Relaxed structures: TaNbC2

In TaNbC2, every Ta atom was replaced by V or Zr. Each began in the structure of TaNbC2, and the atoms and the lattice relaxed within its symmetry.

VNbC2 (R-3m), relaxed in PBEsol (GPAW):
{"group": "R-3m", "cell": {"a": 3.05, "c": 14.782}, "sites": [["C", "6c", 0, 0, 0.2451], ["Nb", "3a", 0, 0, 0], ["V", "3b", 0, 0, 0.5]]}

VNbC2 (R-3m), held on the lattice of TaNbC2, relaxed in PBEsol (GPAW):
{"group": "R-3m", "cell": {"a": 3.142, "c": 15.408}, "sites": [["C", "6c", 0, 0, 0.2462], ["Nb", "3a", 0, 0, 0], ["V", "3b", 0, 0, 0.5]]}
